Relaxed structures: Si2CGe

In Si2CGe, every Si atom was replaced by Sn or Pb. Each began in the structure of Si2CGe, and the atoms and the lattice relaxed within its symmetry.

Si2CGe (P-6m2), unstable to distortion according to a learned potential, relaxed in rev-vdW-DF2 (VASP):
{"group": "P-6m2", "cell": {"a": 3.622, "c": 7.217}, "sites": [["C", "1b", 0, 0, 0.5], ["Ge", "1c", "1/3", "2/3", 0], ["Si", "1a", 0, 0, 0], ["Si", "1f", "2/3", "1/3", 0.5]]}

Si2CGe (P-6m2), unstable to distortion according to a learned potential, relaxed in r2SCAN+rVV10 (VASP):
{"group": "P-6m2", "cell": {"a": 3.595, "c": 7.449}, "sites": [["C", "1b", 0, 0, 0.5], ["Ge", "1c", "1/3", "2/3", 0], ["Si", "1a", 0, 0, 0], ["Si", "1f", "2/3", "1/3", 0.5]]}

Si2CGe (P-6m2), unstable to distortion according to a learned potential, relaxed in LDA (CP2K):
{"group": "P-6m2", "cell": {"a": 3.555, "c": 7.029}, "sites": [["C", "1b", 0, 0, 0.5], ["Ge", "1c", "1/3", "2/3", 0], ["Si", "1a", 0, 0, 0], ["Si", "1f", "2/3", "1/3", 0.5]]}

Sn2CGe (P-6m2), unstable to distortion according to a learned potential, relaxed in r2SCAN+rVV10 (VASP):
{"group": "P-6m2", "cell": {"a": 4.478, "c": 4.771}, "sites": [["C", "1b", 0, 0, 0.5], ["Ge", "1c", "1/3", "2/3", 0], ["Sn", "1a", 0, 0, 0], ["Sn", "1f", "2/3", "1/3", 0.5]]}

Sn2CGe (P-6m2), unstable to distortion according to a learned potential, relaxed in LDA (CP2K):
{"group": "P-6m2", "cell": {"a": 4.429, "c": 4.674}, "sites": [["C", "1b", 0, 0, 0.5], ["Ge", "1c", "1/3", "2/3", 0], ["Sn", "1a", 0, 0, 0], ["Sn", "1f", "2/3", "1/3", 0.5]]}
